Relaxed structures: Sc4Ir2PdZn

One point defect at a time was put into Sc4Ir2PdZn: Zn vacancy; Pd-on-Zn antisite. The perfect cell has 32 atoms. Its lattice was held, and the atoms relaxed.

A neutral Zn vacancy in Sc4Ir2PdZn (R-3m), 32-atom cell, relaxed in r2SCAN:
{"group": "R-3m", "cell": {"a": 9.201, "c": 22.571}, "sites": [["Ir", "6c", 0, 0, 0.2514], ["Ir", "18h", 0.0035, 0.5017, 0.2504], ["Pd", "3b", 0, 0, 0.5], ["Pd", "9d", 0, 0.5, 0.5], ["Sc", "6c", 0, 0, 0.1223], ["Sc", "6c", 0, 0, 0.375], ["Sc", "18h", 0.0026, 0.5013, 0.8745], ["Sc", "18h", 0.0094, 0.5047, 0.6257], ["Zn", "9e", 0, 0.5, 0]]}

A neutral Zn vacancy in Sc4Ir2PdZn (R-3m), 32-atom cell, relaxed in PBEsol:
{"group": "R-3m", "cell": {"a": 9.131, "c": 22.404}, "sites": [["Ir", "6c", 0, 0, 0.2512], ["Ir", "18h", 0.0039, 0.5019, 0.2502], ["Pd", "3b", 0, 0, 0.5], ["Pd", "9d", 0, 0.5, 0.5], ["Sc", "6c", 0, 0, 0.1223], ["Sc", "6c", 0, 0, 0.375], ["Sc", "18h", 0.0026, 0.5013, 0.8746], ["Sc", "18h", 0.0097, 0.5048, 0.6257], ["Zn", "9e", 0, 0.5, 0]]}

A neutral Pd-on-Zn antisite in Sc4Ir2PdZn (R-3m), 32-atom cell, relaxed in r2SCAN:
{"group": "R-3m", "cell": {"a": 9.201, "c": 22.571}, "sites": [["Ir", "6c", 0, 0, 0.2508], ["Ir", "18h", 0.0021, 0.5011, 0.2511], ["Pd", "3a", 0, 0, 0], ["Pd", "3b", 0, 0, 0.5], ["Pd", "9d", 0, 0.5, 0.5], ["Sc", "6c", 0, 0, 0.125], ["Sc", "6c", 0, 0, 0.3753], ["Sc", "18h", 0.0004, 0.5002, 0.8744], ["Sc", "18h", 0.0011, 0.5005, 0.6245], ["Zn", "9e", 0, 0.5, 0]]}

A neutral Pd-on-Zn antisite in Sc4Ir2PdZn (R-3m), 32-atom cell, relaxed in PBEsol:
{"group": "R-3m", "cell": {"a": 9.131, "c": 22.404}, "sites": [["Ir", "6c", 0, 0, 0.2507], ["Ir", "18h", 0.0019, 0.501, 0.251], ["Pd", "3a", 0, 0, 0], ["Pd", "3b", 0, 0, 0.5], ["Pd", "9d", 0, 0.5, 0.5], ["Sc", "6c", 0, 0, 0.125], ["Sc", "6c", 0, 0, 0.3753], ["Sc", "18h", 0.0004, 0.5002, 0.8744], ["Sc", "18h", 0.0011, 0.5005, 0.6245], ["Zn", "9e", 0, 0.5, 0]]}
